Relaxed structures: AlBAs2

One point defect at a time was put into AlBAs2: As-on-Al antisite; As vacancy (next to 1 B); As vacancy (next to 1 Al and 3 B). The perfect cell has 28 atoms. Its lattice was held, and the atoms relaxed.

A neutral As-on-Al antisite in AlBAs2 (R3m), 28-atom cell, relaxed in LDA (GPAW):
{"group": "R3", "cell": {"a": 9.647, "c": 18.465}, "sites": [["Al", "9b", 0.0536, 0.8152, 0.0218], ["Al", "9b", 0.1459, 0.4272, 0.3545], ["As", "3a", 0, 0, 0.211], ["As", "3a", 0, 0, 0.3588], ["As", "3a", 0, 0, 0.7445], ["As", "9b", 0.0459, 0.8047, 0.4156], ["As", "9b", 0.0493, 0.8104, 0.8904], ["As", "9b", 0.1428, 0.4263, 0.2235], ["As", "9b", 0.1431, 0.4222, 0.7425], ["B", "3a", 0, 0, 0.8562], ["B", "9b", 0.0479, 0.81, 0.5254], ["B", "9b", 0.1443, 0.4297, 0.8529]]}

A neutral As vacancy (next to 1 B) in AlBAs2 (R3m), 28-atom cell, spin-polarized, relaxed in LDA (GPAW):
{"group": "R3", "cell": {"a": 9.647, "c": 18.465}, "sites": [["Al", "3a", 0, 0, 0.7829], ["Al", "9b", 0.0636, 0.8162, 0.452], ["Al", "9b", 0.1841, 0.4823, 0.7865], ["As", "3a", 0, 0, 0.6493], ["As", "9b", 0.0465, 0.8106, 0.3188], ["As", "9b", 0.066, 0.8143, 0.8375], ["As", "9b", 0.1436, 0.4117, 0.1712], ["As", "9b", 0.1453, 0.4301, 0.6522], ["B", "3a", 0, 0, 0.2933], ["B", "9b", 0.0501, 0.8118, 0.9492], ["B", "9b", 0.142, 0.4253, 0.2832]]}

A neutral As vacancy (next to 1 Al and 3 B) in AlBAs2 (R3m), 28-atom cell, relaxed in LDA (GPAW):
{"group": "R3", "cell": {"a": 9.647, "c": 18.465}, "sites": [["Al", "3a", 0, 0, 0.3214], ["Al", "9b", 0.0473, 0.8033, 0.0259], ["Al", "9b", 0.1383, 0.4283, 0.3581], ["As", "3a", 0, 0, 0.7469], ["As", "9b", 0.0424, 0.8096, 0.8916], ["As", "9b", 0.0488, 0.8274, 0.4059], ["As", "9b", 0.1401, 0.4377, 0.2243], ["As", "9b", 0.1488, 0.4359, 0.7523], ["B", "3a", 0, 0, 0.8573], ["B", "9b", 0.0391, 0.8083, 0.5186], ["B", "9b", 0.1062, 0.3816, 0.857]]}
